Relaxed structures: Mg2SSe

Films of Mg2SSe with (11-20) faces were cut to different thicknesses. Each has the bulk's composition, and bare surfaces. Indices refer to the conventional cell of the ordered crystal (R-3m). On the cubic axes of the simpler crystal in which S and Se aren't told apart, (11-20) is of the type {110}. The in-plane lattice was held at the bulk's, and all atoms relaxed.

Mg2SSe (R-3m), relaxed in PBEsol (VASP):
{"group": "R-3m", "cell": {"a": 3.758, "c": 36.821}, "sites": [["Mg", "3a", 0, 0, 0], ["Mg", "3b", 0, 0, 0.5], ["Mg", "6c", 0, 0, 0.2533], ["S", "6c", 0, 0, 0.3734], ["Se", "6c", 0, 0, 0.1234]]}

The (11-20) surface of Mg2SSe (R-3m), 3.8 Å film, relaxed in PBEsol (VASP):
16
Lattice="12.4639 0 0 -1.1328 6.409 0 0 0 14.8788" pbc="T T F"
Se 7.384 2.418 6.222
Se 3.947 3.991 6.222
S 10.782 0.822 6.432
S 0.549 5.587 6.432
Mg 6.232 0 6.997
Mg 2.79 1.5 6.989
Mg -0.566 3.204 6.98
Mg 8.541 4.909 6.989
Mg 0 0 7.899
Mg 9.107 1.704 7.89
Mg 5.666 3.204 7.881
Mg 2.224 4.705 7.89
S 1.115 2.382 8.447
S 10.216 4.027 8.447
Se 4.513 0.786 8.657
Se 6.818 5.622 8.657

The (11-20) surface of Mg2SSe (R-3m), 5.6 Å film, relaxed in PBEsol (VASP):
24
Lattice="12.4639 0 0 -1.1328 6.409 0 0 0 16.7576" pbc="T T F"
Se 7.429 2.456 6.402
Se 3.902 3.953 6.402
S 10.829 0.856 6.55
S 0.502 5.553 6.55
Mg 6.232 0 6.583
Mg 2.704 1.46 6.677
Mg -0.566 3.204 6.749
Mg 8.627 4.949 6.677
Mg 0 0 8.379
Se 4.524 0.772 8.379
Mg 9.135 1.665 8.379
S 1.121 2.374 8.379
Mg 5.666 3.204 8.379
S 10.21 4.035 8.379
Mg 2.196 4.744 8.379
Se 6.807 5.637 8.379
Mg -0.566 3.204 10.009
Mg 2.704 1.46 10.081
Mg 8.627 4.949 10.081
Mg 6.232 0 10.175
S 10.829 0.856 10.208
S 0.502 5.553 10.208
Se 7.429 2.456 10.356
Se 3.902 3.953 10.356

The (11-20) surface of Mg2SSe (R-3m), 7.5 Å film, relaxed in PBEsol (VASP):
32
Lattice="12.4639 0 0 -1.1328 6.409 0 0 0 18.6364" pbc="T T F"
Se 7.446 2.435 6.242
Se 3.885 3.973 6.242
S 10.84 0.835 6.504
S 0.491 5.573 6.504
Mg 6.232 0 6.72
Mg 2.711 1.493 6.823
Mg 8.621 4.916 6.823
Mg -0.566 3.204 6.899
Mg 5.666 3.204 7.968
Mg 9.12 1.654 8.082
Mg 2.211 4.755 8.082
Mg 0 0 8.183
Se 4.526 0.787 8.446
S 1.12 2.392 8.448
S 10.211 4.017 8.448
Se 6.805 5.621 8.446
S 10.777 0.813 10.188
Se 7.372 2.417 10.191
Se 3.959 3.992 10.191
S 0.554 5.596 10.188
Mg -0.566 3.204 10.453
Mg 2.777 1.55 10.555
Mg 8.554 4.859 10.555
Mg 6.232 0 10.668
Mg 0 0 11.737
Mg 9.187 1.711 11.813
Mg 2.144 4.698 11.813
Mg 5.666 3.204 11.916
S 1.057 2.369 12.132
S 10.274 4.04 12.132
Se 4.451 0.769 12.394
Se 6.88 5.64 12.394

The (11-20) surface of Mg2SSe (R-3m), 9.4 Å film, relaxed in PBEsol (VASP):
40
Lattice="12.4639 0 0 -1.1328 6.409 0 0 0 20.5152" pbc="T T F"
Se 7.457 2.451 6.319
Se 3.875 3.958 6.319
Mg 6.232 0 6.612
S 10.851 0.849 6.568
S 0.48 5.56 6.568
Mg 2.677 1.485 6.74
Mg 8.654 4.924 6.74
Mg -0.566 3.204 6.849
Mg 5.666 3.204 8.135
Mg 9.13 1.656 8.24
Mg 2.201 4.753 8.24
Mg 0 0 8.337
Se 4.514 0.783 8.353
S 1.112 2.385 8.435
S 10.219 4.024 8.435
Se 6.817 5.626 8.353
Mg 6.232 0 10.258
S 10.793 0.819 10.258
Mg 2.74 1.549 10.258
Se 7.388 2.429 10.258
Mg -0.566 3.204 10.258
Se 3.943 3.98 10.258
Mg 8.591 4.86 10.258
S 0.538 5.59 10.258
S 1.112 2.385 12.081
S 10.219 4.024 12.081
Mg 0 0 12.179
Se 4.514 0.783 12.162
Se 6.817 5.626 12.162
Mg 9.13 1.656 12.275
Mg 2.201 4.753 12.275
Mg 5.666 3.204 12.38
Mg -0.566 3.204 13.666
Mg 2.677 1.485 13.775
Mg 8.654 4.924 13.775
Mg 6.232 0 13.903
S 10.851 0.849 13.947
S 0.48 5.56 13.947
Se 7.457 2.451 14.196
Se 3.875 3.958 14.196
